Computed properties of Al7Sn3 (C2/m)

This crystal was modelled from In7Sn3 (C2/m) by replacing In by Al.

How was it computed?
The geometry is from PBEsol (our DFT code, 420 eV cutoff) under symmetry constraints. Values from the hybrid HSE06 (our DFT code) and r2SCAN (our DFT code) follow a separate relaxation.

Computing times, on virtual CPUs of a shared AMD EPYC server
Method | k-points | One run
PBEsol (our DFT code) | 7×7×5 | 38 s on 1 CPU
r2SCAN (our DFT code) | 7×7×5 | 39 s on 1 CPU
HSE06 (our DFT code) | 7×7×5 | 41 s on 6 CPUs
HSEsol (our DFT code) | 7×7×5 | 42 s on 6 CPUs
One run is the wall time to compute the 10-atom cell from scratch, at fixed geometry with those k-points, plus any analysis of its bands, orbitals and charges, which differs between methods.

HSE06 tends to make a metal's bands too wide and its moments too large, so a GGA is often nearer to measurement. The density of states is a broadened average over interpolated bands, and can be 20% or more from the value at the Fermi level itself.

Where are the atoms?
data_Al7Sn3
_symmetry_space_group_name_H-M 'C2/m'
_symmetry_Int_Tables_number 12
_cell_length_a 15.655
_cell_length_b 4.095
_cell_length_c 6.312
_cell_angle_alpha 90
_cell_angle_beta 104.2
_cell_angle_gamma 90
loop_
_atom_site_label
_atom_site_fract_x
_atom_site_fract_y
_atom_site_fract_z
Al1 0 0 0
Al2 0.1983 0 0.591
Al3 0.5986 0 0.3055
Al4 0.4052 0 0.194
Sn1 0 0 0.5
Sn2 0.1955 0 0.1128

What is known of its stability?
At 0 K, PBEsol finds almost no stiffness against one strain. In PBEsol it is unstable against its elements.

What does the calculation predict?
Formation energy (eV/atom): PBEsol gives 0.129, HSE06 gives 0.197, r2SCAN gives 0.250
Volume per atom (Å³): PBEsol gives 19.61, HSE06 gives 19.89, r2SCAN gives 19.51
Density of states at E_F (states/eV per atom): PBEsol gives 0.41, HSE06 gives 0.36, r2SCAN gives 0.39
Highest phonon at Γ (cm⁻¹): PBEsol gives 239, r2SCAN gives 248

It has no band gap in PBEsol, and the states at the Fermi level are mainly Al p, Sn p and Al s. It has none in HSE06 or HSEsol either. With 10×10×7 k-points in place of 7×7×5, PBEsol gives a density of states at E_F of 0.46 states/eV per atom. Local-orbital PBEsol in the program SIESTA has no result, as its relaxation didn't settle in 14 steps. The machine-learned potential SevenNet-0 has no result, as it relaxes the crystal to another structure.